Relaxed structures: SnP

In SnP, a fraction x of the Sn atoms was replaced by Si. Every composition used one cell of 12 atoms with 6 of these sites, and the atoms and the lattice relaxed.

SnP (Cm), relaxed in r2SCAN+rVV10 (our DFT code):
{"group": "Cm", "cell": {"a": 6.788, "b": 3.92, "c": 8.314, "beta": 105.83}, "sites": [["P", "2a", 0.2754, 0, 0.8266], ["P", "2a", 0.4899, 0, 0.4691], ["Sn", "2a", 0.1087, 0, 0.326], ["Sn", "2a", 0.4897, 0.5, 0.9693]]}

SnP (Cm), relaxed in rVV10 (our DFT code):
{"group": "Cm", "cell": {"a": 6.926, "b": 4.004, "c": 8.284, "beta": 106.2}, "sites": [["P", "2a", 0.0078, 0.5, 0.5223], ["P", "2a", 0.2268, 0.5, 0.1818], ["Sn", "2a", 0.0116, 0, 0.0361], ["Sn", "2a", 0.3901, 0.5, 0.6686]]}

Sn5SiP6 (Cm), relaxed in rVV10 (our DFT code):
{"group": "Cm", "cell": {"a": 6.792, "b": 11.764, "c": 8.25, "beta": 105.89}, "sites": [["P", "2a", 0.021, 0.5, 0.5269], ["P", "2a", 0.2529, 0.5, 0.171], ["P", "4b", 0.0036, 0.1613, 0.5268], ["P", "4b", 0.2079, 0.1521, 0.1697], ["Si", "2a", 0.0129, 0, 0.0398], ["Sn", "2a", 0.3997, 0.5, 0.6983], ["Sn", "4b", 0.0103, 0.3337, 0.032], ["Sn", "4b", 0.3893, 0.1667, 0.6669]]}

SnSi2P3 (P1), relaxed in rVV10 (our DFT code):
12
Lattice="-5.5435 -3.1994 -0.0003 5.5438 -3.1999 0.0071 1.8527 1.0595 7.8307" pbc="T T T"
Sn -1.85 -3.198 0.078
Si 1.848 -3.201 0.067
Si 5.542 -3.195 0.245
P 1.703 -5.201 1.195
P 3.653 -2.319 1.185
P 0.183 -2.07 1.179
P -0.186 -4.213 4.339
P 3.849 -4.146 4.338
P 1.897 -1.264 4.339
Si 0.005 -2.139 5.28
Sn -3.691 -2.137 5.437
Si 3.7 -2.144 5.464

SnSi2P3 (P1), relaxed in vdW-DF3-opt1 (Quantum ESPRESSO):
12
Lattice="-5.4751 -3.1602 0 5.475 -3.16 0.0063 1.8292 1.0469 7.6668" pbc="T T T"
Sn -1.827 -3.158 0.081
Si 1.826 -3.163 0.081
Si 5.474 -3.154 0.256
P 1.694 -5.142 1.212
P 3.607 -2.277 1.202
P 0.172 -2.052 1.195
P -0.176 -4.169 4.207
P 3.788 -4.099 4.203
P 1.874 -1.235 4.206
Si 0.004 -2.112 5.153
Sn 1.829 -5.27 5.325
Si 3.652 -2.117 5.336

SnSi5P6 (Cm), relaxed in rVV10 (our DFT code):
{"group": "Cm", "cell": {"a": 6.282, "b": 10.879, "c": 8.011, "beta": 105.12}, "sites": [["P", "2a", 0.0165, 0.5, 0.4448], ["P", "2a", 0.2922, 0, 0.8563], ["P", "4b", 0.283, 0.3301, 0.8578], ["P", "4b", 0.4633, 0.316, 0.4435], ["Si", "2a", 0.491, 0.5, 0.9714], ["Si", "4b", 0.1005, 0.3336, 0.3029], ["Si", "4b", 0.4973, 0.1665, 0.992], ["Sn", "2a", 0.1032, 0, 0.3083]]}

SiP (Cm), relaxed in r2SCAN+rVV10 (our DFT code):
{"group": "Cm", "cell": {"a": 6.087, "b": 3.515, "c": 7.952, "beta": 104.8}, "sites": [["P", "2a", 0.288, 0, 0.864], ["P", "2a", 0.4772, 0, 0.4316], ["Si", "2a", 0.1004, 0, 0.3014], ["Si", "2a", 0.4981, 0.5, 0.9941]]}

SiP (started in Cm), relaxed in rVV10 (our DFT code):
{"group": "R3m", "cell": {"a": 3.555, "c": 23.0}, "sites": [["P", "3a", 0, 0, 0.2867], ["P", "3a", 0, 0, 0.4785], ["Si", "3a", 0, 0, 0.101], ["Si", "3a", 0, 0, 0.9974]]}

SiP (Cm), relaxed in vdW-DF3-opt1 (Quantum ESPRESSO):
{"group": "Cm", "cell": {"a": 6.097, "b": 3.52, "c": 7.807, "beta": 105.08}, "sites": [["P", "2a", 0.2851, 0, 0.8552], ["P", "2a", 0.4801, 0, 0.4405], ["Si", "2a", 0.1015, 0, 0.3047], ["Si", "2a", 0.4969, 0.5, 0.9907]]}
